Relaxed structures: FeCo5

In FeCo5, every Fe atom was replaced by Cu, Mo, Ru or W. Each began in the structure of FeCo5, and the atoms and the lattice relaxed within its symmetry.

FeCo5 (Cmmm), spin-polarized, relaxed in r2SCAN:
{"group": "Cmmm", "cell": {"a": 3.509, "b": 10.68, "c": 3.517}, "sites": [["Co", "2c", 0, 0.5, 0.5], ["Co", "4i", 0, 0.3293, 0], ["Co", "4j", 0, 0.1695, 0.5], ["Fe", "2a", 0, 0, 0]]}

FeCo5 (Cmmm), spin-polarized, relaxed in HISS:
{"group": "Cmmm", "cell": {"a": 3.644, "b": 10.783, "c": 3.657}, "sites": [["Co", "2c", 0, 0.5, 0.5], ["Co", "4i", 0, 0.3346, 0], ["Co", "4j", 0, 0.1651, 0.5], ["Fe", "2a", 0, 0, 0]]}

CuCo5 (Cmmm), spin-polarized, relaxed in HISS:
{"group": "Cmmm", "cell": {"a": 3.833, "b": 10.186, "c": 3.752}, "sites": [["Co", "2c", 0, 0.5, 0.5], ["Co", "4i", 0, 0.3341, 0], ["Co", "4j", 0, 0.1673, 0.5], ["Cu", "2a", 0, 0, 0]]}

MoCo5 (Cmmm), spin-polarized, relaxed in HSE06 (doubtful):
{"group": "Cmmm", "cell": {"a": 3.94, "b": 10.463, "c": 3.642}, "sites": [["Co", "2c", 0, 0.5, 0.5], ["Co", "4i", 0, 0.3305, 0], ["Co", "4j", 0, 0.1764, 0.5], ["Mo", "2a", 0, 0, 0]]}

RuCo5 (Cmmm), spin-polarized, relaxed in r2SCAN:
{"group": "Cmmm", "cell": {"a": 3.602, "b": 10.716, "c": 3.585}, "sites": [["Co", "2c", 0, 0.5, 0.5], ["Co", "4i", 0, 0.3288, 0], ["Co", "4j", 0, 0.1715, 0.5], ["Ru", "2a", 0, 0, 0]]}

RuCo5 (Cmmm), spin-polarized, relaxed in HSE06 (doubtful: it relaxed to a cell whose proportions differ from the given one's by over 8%):
{"group": "Cmmm", "cell": {"a": 3.877, "b": 10.504, "c": 3.62}, "sites": [["Co", "2c", 0, 0.5, 0.5], ["Co", "4i", 0, 0.3306, 0], ["Co", "4j", 0, 0.1714, 0.5], ["Ru", "2a", 0, 0, 0]]}

WCo5 (Cmmm), spin-polarized, relaxed in r2SCAN:
{"group": "Cmmm", "cell": {"a": 3.522, "b": 10.84, "c": 3.548}, "sites": [["Co", "2c", 0, 0.5, 0.5], ["Co", "4i", 0, 0.3283, 0], ["Co", "4j", 0, 0.1716, 0.5], ["W", "2a", 0, 0, 0]]}

MoCo5 (Cmmm), held on the lattice of FeCo5, spin-polarized, relaxed in r2SCAN:
{"group": "Cmmm", "cell": {"a": 3.508, "b": 10.68, "c": 3.517}, "sites": [["Co", "2c", 0, 0.5, 0.5], ["Co", "4i", 0, 0.328, 0], ["Co", "4j", 0, 0.1722, 0.5], ["Mo", "2a", 0, 0, 0]]}

MoCo5 (Cmmm), held on the lattice of FeCo5, spin-polarized, relaxed in PBEsol:
{"group": "Cmmm", "cell": {"a": 3.471, "b": 10.521, "c": 3.472}, "sites": [["Co", "2c", 0, 0.5, 0.5], ["Co", "4i", 0, 0.3305, 0], ["Co", "4j", 0, 0.1708, 0.5], ["Mo", "2a", 0, 0, 0]]}

MoCo5 (Cmmm), held on the lattice of FeCo5, spin-polarized, relaxed in HISS (doubtful):
{"group": "Cmmm", "cell": {"a": 3.645, "b": 10.786, "c": 3.656}, "sites": [["Co", "2c", 0, 0.5, 0.5], ["Co", "4i", 0, 0.3248, 0], ["Co", "4j", 0, 0.1658, 0.5], ["Mo", "2a", 0, 0, 0]]}

MoCo5 (Cmmm), held on the lattice of FeCo5, spin-polarized, relaxed in HSE06 (doubtful):
{"group": "Cmmm", "cell": {"a": 3.716, "b": 10.59, "c": 3.547}, "sites": [["Co", "2c", 0, 0.5, 0.5], ["Co", "4i", 0, 0.3293, 0], ["Co", "4j", 0, 0.1764, 0.5], ["Mo", "2a", 0, 0, 0]]}
